Relaxed structures: Cu3Sn

Films of Cu3Sn were cut with (111) or (311) faces. Each has the bulk's composition, and bare surfaces. The in-plane lattice was held at the bulk's, and all atoms relaxed.

Cu3Sn (Pm-3m), relaxed in r2SCAN:
{"group": "Pm-3m", "cell": {"a": 3.831}, "sites": [["Cu", "3c", 0, 0.5, 0.5], ["Sn", "1a", 0, 0, 0]]}

The (111) surface of Cu3Sn (Pm-3m), 11.0 Å film, relaxed in r2SCAN:
20
Lattice="5.4171 0 0 -2.7085 4.6913 0 0 0 21.8027" pbc="T T F"
Sn 2.709 1.564 6.231
Cu 0 1.463 6.625
Cu -1.442 3.96 6.625
Cu 1.442 3.96 6.625
Cu 1.406 0.812 8.738
Cu 4.011 0.812 8.738
Sn 0 3.128 8.664
Cu 2.709 3.068 8.738
Sn 0 0 10.901
Cu 2.709 0 10.901
Cu -1.354 2.346 10.901
Cu 1.354 2.346 10.901
Cu 0 1.624 13.065
Sn 2.709 1.564 13.138
Cu -1.303 3.88 13.065
Cu 1.303 3.88 13.065
Cu 1.267 0.731 15.178
Cu 4.15 0.731 15.178
Cu 2.709 3.228 15.178
Sn 0 3.128 15.572

The (111) surface of Cu3Sn (Pm-3m), 11.0 Å film, relaxed in PBEsol:
20
Lattice="5.3904 0 0 -2.6952 4.6683 0 0 0 21.8027" pbc="T T F"
Sn 2.695 1.556 6.259
Cu 0 1.461 6.637
Cu -1.43 3.938 6.637
Cu 1.43 3.938 6.637
Cu 1.397 0.806 8.748
Cu 3.994 0.806 8.748
Sn 0 3.112 8.673
Cu 2.695 3.056 8.748
Sn 0 0 10.901
Cu 2.695 0 10.901
Cu -1.348 2.334 10.901
Cu 1.348 2.334 10.901
Cu 0 1.613 13.055
Sn 2.695 1.556 13.13
Cu -1.299 3.862 13.055
Cu 1.299 3.862 13.055
Cu 1.265 0.731 15.165
Cu 4.125 0.731 15.165
Cu 2.695 3.207 15.165
Sn 0 3.112 15.544

The (311) surface of Cu3Sn (Pm-3m), 10.3 Å film, relaxed in r2SCAN:
36
Lattice="5.4171 0 0 -2.7085 8.9832 0 0 0 22.1941" pbc="T T F"
Sn 0 6.86 6.388
Cu 1.452 2.186 6.831
Cu 3.965 2.186 6.831
Cu 2.709 7.006 6.902
Sn 2.709 4.402 7.153
Cu 0 4.26 7.677
Cu -1.304 8.813 7.712
Cu 1.304 8.813 7.712
Cu -1.317 6.166 8.797
Cu 1.317 6.166 8.797
Sn 0 1.753 8.878
Cu 2.709 1.744 9.001
Cu 1.399 3.792 9.836
Cu 4.018 3.792 9.836
Sn 0 8.155 9.993
Cu 2.709 8.207 10.015
Cu 1.354 1.225 11.097
Cu 4.063 1.225 11.097
Cu 0 5.717 11.097
Sn 2.709 5.717 11.097
Cu 2.709 3.226 12.179
Sn 0 3.278 12.201
Cu -1.399 7.641 12.358
Cu 1.399 7.641 12.358
Cu 0 0.706 13.193
Sn 2.709 0.697 13.316
Cu -1.317 5.268 13.397
Cu 1.317 5.268 13.397
Cu 1.304 2.62 14.482
Cu 4.113 2.62 14.482
Cu 0 7.173 14.517
Sn 2.709 7.031 15.041
Cu 2.709 4.427 15.292
Cu 1.257 0.264 15.363
Cu 4.16 0.264 15.363
Sn 0 4.573 15.806

The (311) surface of Cu3Sn (Pm-3m), 10.3 Å film, relaxed in PBEsol:
36
Lattice="5.3904 0 0 -2.6952 8.939 0 0 0 22.1941" pbc="T T F"
Sn 0 6.771 6.417
Cu 1.433 2.172 6.835
Cu 3.957 2.172 6.835
Cu 2.695 6.961 6.922
Sn 2.695 4.377 7.164
Cu 0 4.224 7.698
Cu -1.294 8.764 7.708
Cu 1.294 8.764 7.708
Cu -1.312 6.125 8.819
Cu 1.312 6.125 8.819
Sn 0 1.734 8.887
Cu 2.695 1.733 8.996
Cu 1.392 3.762 9.851
Cu 3.998 3.762 9.851
Sn 0 8.119 9.988
Cu 2.695 8.161 10.004
Cu 1.348 1.219 11.097
Cu 4.043 1.219 11.097
Cu 0 5.688 11.097
Sn 2.695 5.688 11.097
Cu 2.695 3.216 12.19
Sn 0 3.258 12.206
Cu -1.392 7.615 12.343
Cu 1.392 7.615 12.343
Cu 0 0.705 13.198
Sn 2.695 0.704 13.307
Cu -1.312 5.252 13.375
Cu 1.312 5.252 13.375
Cu 1.294 2.613 14.486
Cu 4.096 2.613 14.486
Cu 0 7.153 14.496
Sn 2.695 7 15.03
Cu 2.695 4.415 15.272
Cu 1.262 0.266 15.359
Cu 4.128 0.266 15.359
Sn 0 4.606 15.777
